Relaxed structures: CdZn3O4

In CdZn3O4, one Cd atom in 4 was replaced by Ga or Sb. All runs used one cell of 32 atoms, in which the atoms and the lattice relaxed.

CdZn3O4 (I-42m), relaxed in r2SCAN (our DFT code):
{"group": "I-42m", "cell": {"a": 4.7, "c": 9.255}, "sites": [["Cd", "2a", 0, 0, 0], ["O", "8i", 0.2299, 0.2299, 0.6342], ["Zn", "2b", 0, 0, 0.5], ["Zn", "4d", 0, 0.5, 0.25]]}

CdZn3O4 (I-42m), relaxed in PBEsol (our DFT code):
{"group": "I-42m", "cell": {"a": 4.687, "c": 9.258}, "sites": [["Cd", "2a", 0, 0, 0], ["O", "8i", 0.2303, 0.2303, 0.634], ["Zn", "2b", 0, 0, 0.5], ["Zn", "4d", 0, 0.5, 0.25]]}

CdZn3O4 (I-42m), relaxed in r2SCAN+SOC (our DFT code):
{"group": "I-42m", "cell": {"a": 4.699, "c": 9.255}, "sites": [["Cd", "2a", 0, 0, 0], ["O", "8i", 0.2299, 0.2299, 0.6342], ["Zn", "2b", 0, 0, 0.5], ["Zn", "4d", 0, 0.5, 0.25]]}

CdZn3O4 (I-42m), relaxed in LDA (CP2K):
{"group": "I-42m", "cell": {"a": 4.658, "c": 9.176}, "sites": [["Cd", "2a", 0, 0, 0], ["O", "8i", 0.2292, 0.2292, 0.6346], ["Zn", "2b", 0, 0, 0.5], ["Zn", "4d", 0, 0.5, 0.25]]}

Ga substituting for Cd in CdZn3O4 (I-42m), 1 in 4, relaxed in r2SCAN (our DFT code):
{"group": "I-4m2", "cell": {"a": 6.601, "c": 18.495}, "sites": [["Cd", "2b", 0, 0, 0.5], ["Cd", "2c", 0, 0.5, 0.25], ["Cd", "2d", 0, 0.5, 0.75], ["Ga", "2a", 0, 0, 0], ["O", "8i", 0, 0.2243, 0.8156], ["O", "8i", 0, 0.2365, 0.3221], ["O", "8i", 0, 0.2376, 0.057], ["O", "8i", 0, 0.2719, 0.5667], ["Zn", "4e", 0, 0, 0.2552], ["Zn", "4f", 0, 0.5, 0.5003], ["Zn", "16j", 0.2436, 0.2487, 0.8761]]}

Ga substituting for Cd in CdZn3O4 (I-42m), 1 in 4, relaxed in PBEsol (our DFT code):
{"group": "I-4m2", "cell": {"a": 6.586, "c": 18.495}, "sites": [["Cd", "2b", 0, 0, 0.5], ["Cd", "2c", 0, 0.5, 0.25], ["Cd", "2d", 0, 0.5, 0.75], ["Ga", "2a", 0, 0, 0], ["O", "8i", 0, 0.2248, 0.8155], ["O", "8i", 0, 0.2368, 0.3217], ["O", "8i", 0, 0.2387, 0.0573], ["O", "8i", 0, 0.2712, 0.5667], ["Zn", "4e", 0, 0, 0.255], ["Zn", "4f", 0, 0.5, 0.5004], ["Zn", "16j", 0.2439, 0.2488, 0.876]]}

Ga substituting for Cd in CdZn3O4 (I-42m), 1 in 4, relaxed in r2SCAN+SOC (our DFT code):
{"group": "I-4m2", "cell": {"a": 6.6, "c": 18.493}, "sites": [["Cd", "2b", 0, 0, 0.5], ["Cd", "2c", 0, 0.5, 0.25], ["Cd", "2d", 0, 0.5, 0.75], ["Ga", "2a", 0, 0, 0], ["O", "8i", 0, 0.2243, 0.8156], ["O", "8i", 0, 0.2366, 0.3221], ["O", "8i", 0, 0.2376, 0.057], ["O", "8i", 0, 0.2718, 0.5667], ["Zn", "4e", 0, 0, 0.2552], ["Zn", "4f", 0, 0.5, 0.5003], ["Zn", "16j", 0.2436, 0.2487, 0.8761]]}

Sb substituting for Cd in CdZn3O4 (I-42m), 1 in 4, relaxed in r2SCAN (our DFT code):
{"group": "I-4m2", "cell": {"a": 6.684, "c": 18.609}, "sites": [["Cd", "2b", 0, 0, 0.5], ["Cd", "2c", 0, 0.5, 0.25], ["Cd", "2d", 0, 0.5, 0.75], ["O", "8i", 0, 0.2286, 0.8177], ["O", "8i", 0, 0.2298, 0.3177], ["O", "8i", 0, 0.267, 0.0658], ["O", "8i", 0, 0.2701, 0.5667], ["Sb", "2a", 0, 0, 0], ["Zn", "4e", 0, 0, 0.2499], ["Zn", "4f", 0, 0.5, 0.5016], ["Zn", "16j", 0.2443, 0.2497, 0.6272]]}

Sb substituting for Cd in CdZn3O4 (I-42m), 1 in 4, relaxed in PBEsol (our DFT code):
{"group": "I-4m2", "cell": {"a": 6.667, "c": 18.6}, "sites": [["Cd", "2b", 0, 0, 0.5], ["Cd", "2c", 0, 0.5, 0.25], ["Cd", "2d", 0, 0.5, 0.75], ["O", "8i", 0, 0.229, 0.8175], ["O", "8i", 0, 0.2304, 0.3175], ["O", "8i", 0, 0.2672, 0.0659], ["O", "8i", 0, 0.2696, 0.5666], ["Sb", "2a", 0, 0, 0], ["Zn", "4e", 0, 0, 0.25], ["Zn", "4f", 0, 0.5, 0.5017], ["Zn", "16j", 0.2442, 0.2497, 0.6272]]}

Sb substituting for Cd in CdZn3O4 (I-42m), 1 in 4, relaxed in r2SCAN+SOC (our DFT code):
{"group": "I-4m2", "cell": {"a": 6.683, "c": 18.608}, "sites": [["Cd", "2b", 0, 0, 0.5], ["Cd", "2c", 0, 0.5, 0.25], ["Cd", "2d", 0, 0.5, 0.75], ["O", "8i", 0, 0.2287, 0.8176], ["O", "8i", 0, 0.2299, 0.3176], ["O", "8i", 0, 0.2671, 0.0658], ["O", "8i", 0, 0.2701, 0.5667], ["Sb", "2a", 0, 0, 0], ["Zn", "4e", 0, 0, 0.2499], ["Zn", "4f", 0, 0.5, 0.5016], ["Zn", "16j", 0.2443, 0.2496, 0.6272]]}

Sb substituting for Cd in CdZn3O4 (I-42m), 1 in 4, relaxed in LDA (CP2K):
{"group": "I-4m2", "cell": {"a": 6.633, "c": 18.421}, "sites": [["Cd", "2b", 0, 0, 0.5], ["Cd", "2c", 0, 0.5, 0.25], ["Cd", "2d", 0, 0.5, 0.75], ["O", "8i", 0, 0.2283, 0.8179], ["O", "8i", 0, 0.2287, 0.3174], ["O", "8i", 0, 0.2709, 0.5669], ["O", "8i", 0, 0.271, 0.0673], ["Sb", "2a", 0, 0, 0], ["Zn", "4e", 0, 0, 0.2495], ["Zn", "4f", 0, 0.5, 0.5012], ["Zn", "16j", 0.2442, 0.2492, 0.6272]]}
